Crystal record: ZrTiCS (R3m)

The starting structure is that of TiN (Fm-3m), with N replaced by equal parts of C and S and half of the Ti replaced by Zr in one ordered arrangement.

How was it computed?
Quantum ESPRESSO relaxed the cell in PBE, with SPMS 1.0 norm-conserving PBE pseudopotentials, cutoffs of 80 Ry for the orbitals and 320 Ry for the density, and Gaussian smearing of 0.1 eV. A copy was also relaxed with the machine-learned potential PET-MAD-S 1.6.

Computing times, on virtual CPUs of a shared server
Method | k-points | One run
PBE (Quantum ESPRESSO) | 14×14×14 | 3 min on 8 CPUs
PET-MAD-S 1.6 | n/a | under 1 s on 1 CPU
One run is the wall time to compute the 4-atom cell from scratch, at fixed geometry with those k-points, plus any analysis of its bands, orbitals and charges, which differs between methods.

The density of states is a broadened average over interpolated bands, and can be 20% or more from the value at the Fermi level itself. The formation energy's elemental references include diamond-cubic C and the S8 molecule. The Fermi velocity is from interpolated bands, which at times puts it 10 to 20% too low.

What does the calculation predict?
Property | PBE | PET-MAD-S 1.6
Formation energy (eV/atom) | −1.247 | −1.457
Volume per atom (Å³) | 14.23 | 14.14
Bulk modulus (GPa) | n/a | 161
Density of states at E_F (states/eV per atom) | 0.39 | n/a
Mean Fermi velocity (10⁵ m/s) | 3.0 | n/a

It has no band gap in PBE, and the states at the Fermi level are mainly Ti d and Zr d.

What is known of its stability?
At 0 K, PET-MAD-S 1.6 finds no imaginary vibration in a supercell of 16 atoms.

Where are the atoms?
The crystal is trigonal (R3m). Its primitive cell in extended XYZ format, in Å:
4
Lattice="-1.6731 2.8979 0 1.6731 2.8979 0 1.6731 -0.966 -5.8681" pbc="T T T"
C 1.673 2.898 -4.302
S 0 1.932 -1.557
Ti 1.673 0.966 -3.258
Zr 0 1.932 -5.554